Computed properties of Pd4NiAuIn6 (I4/mmm)

Pd4NiAuIn6 was derived from Pd2CuIn3 (P4/mmm) by replacing 50% of the Cu by Ni in an ordered pattern, then replacing Cu by Au.

Structure relaxed by r2SCAN in our DFT code. Relaxed separately: the hybrid HSE06 (our DFT code) and PBEsol (our DFT code).

Computing times, on virtual CPUs of a shared AMD EPYC server
Method | k-points | One run
r2SCAN (our DFT code) | 7×7×7 | 87 s on 1 CPU
PBEsol (our DFT code) | 7×7×7 | 57 s on 1 CPU
MS-PBEl (VASP) | 7×7×7 | not given
r2SCAN+rVV10 (our DFT code) | 7×7×7 | 54 s on 1 CPU
HSE06 (our DFT code) | 7×7×7 | 43 s on 16 CPUs
HSEsol (our DFT code) | 7×7×7 | 41 s on 16 CPUs
One run is the wall time to compute the 12-atom cell from scratch, at fixed geometry with those k-points, plus any analysis of its bands, orbitals and charges, which differs between methods.

The properties listed below are for a state with no moment on Ni. HSE06 tends to make a metal's bands too wide and its moments too large, so a GGA is often nearer to measurement. The density of states is a broadened average over interpolated bands, and can be 20% or more from the value at the Fermi level itself.

The crystal is tetragonal (I4/mmm). Its primitive cell in POSCAR format:
Pd4NiAuIn6
1.0
-3.289 3.289 0
-3.289 -3.289 0
3.289 0 9.7097
Ni Au Pd In
1 1 4 6
Direct
0 0 0
0.5 0.5 0
0.1622 0.1622 0.3243
0.6714 0.6714 0.3427
0.3286 0.3286 0.6573
0.8378 0.8378 0.6757
0.25 0.75 0.5
0.75 0.25 0.5
0.0836 0.5836 0.1672
0.5836 0.0836 0.1672
0.4164 0.9164 0.8328
0.9164 0.4164 0.8328

Property | Method and value
Formation energy (eV/atom) | r2SCAN gives −0.397, HSE06 gives −0.519, PBEsol gives −0.373
Volume per atom (Å³) | r2SCAN gives 17.51, HSE06 gives 17.53, PBEsol gives 17.20
Bulk modulus (GPa) | r2SCAN gives 123, PBEsol gives 127
Density of states within 0.4 eV of E_F (states/eV per atom) | r2SCAN gives 0.30, HSE06 gives 0.23, PBEsol gives 0.32
Shear modulus (GPa) | r2SCAN gives 29, PBEsol gives 28
Debye temperature from elasticity (K) | r2SCAN gives 211, PBEsol gives 208

It has no band gap in r2SCAN. It has none in HSE06 or HSEsol either.

At 0 K, PBEsol finds no imaginary vibration at the zone centre, though the machine-learned potential SevenNet-0 finds it unstable, with imaginary vibration at the zone centre (down to 31i cm⁻¹).